AlInB6N6P2 (C2)

This crystal was built from GaB3N3P (Imm2; itself made from BN by substitution) by replacing Ga by Al, then replacing 50% of the Al by In in an ordered pattern.

We optimised the atoms and lattice with plane-wave r2SCAN+D3(BJ) in VASP, keeping the symmetry. We then ran the hybrid HSE06+D3(BJ) (VASP) on the result.

Computing times, on virtual CPUs of a shared AMD EPYC server
Method | k-points | One run
r2SCAN+D3(BJ) (VASP) | 7×5×5 | not given
r2SCAN+D3(BJ) (GPAW) | 7×5×5 | 24 min on 8 CPUs
TM (VASP) | 7×5×5 | not given
HSE06+D3(BJ) (VASP) | 4×3×3 | not given
One run is the wall time to compute the 16-atom cell from scratch, at fixed geometry with those k-points, plus any analysis of its bands, orbitals and charges, which differs between methods.

An atom moved by 1.7 Å as the cell relaxed, so its bonds may not be those that it was built with. The cell's proportions changed by 45% as it relaxed. A machine-learned potential finds that this structure, once disturbed, distorts and gains at least 50 meV per atom. The formation energy's elemental references include orthorhombic P. The k-mesh alone changes the proportions of a cell here by 32.9%, so axial ratios and single lattice constants are uncertain by about that much.

The crystal is monoclinic (C2). Its primitive cell in fractional coordinates:
a, b, c = 4.981, 10.141, 10.141 Å; α, β, γ = 47.61°, 82.59°, 97.41°
B 0.1313 0.1583 0.6479
B 0.6487 0.1944 0.6161
B 0.7462 0.5659 0.5627
B 0.2538 0.5627 0.5659
B 0.8687 0.6479 0.1583
B 0.3513 0.6161 0.1944
N 0.1635 0.6977 0.0844
N 0.6411 0.7015 0.0812
N 0.8365 0.0844 0.6977
N 0.3589 0.0812 0.7015
N 0 0.5944 0.5944
N 0.5 0.598 0.598
P 0.7195 0.4633 0.4416
P 0.2805 0.4416 0.4633
In 0 0.7117 0.7117
Al 0.5 0.881 0.881

Method | Band gap (eV) | Formation energy (eV/atom) | Volume per atom (Å³)
r2SCAN+D3(BJ) | 2.21 | −0.570 | 22.41
HSE06+D3(BJ) | 2.79 | n/a | n/a

In r2SCAN+D3(BJ) the gap is nearly direct in this ordered cell; the conduction edge is mainly P p. The tight-binding model GFN1-xTB has no result, as it relaxes the crystal to another structure.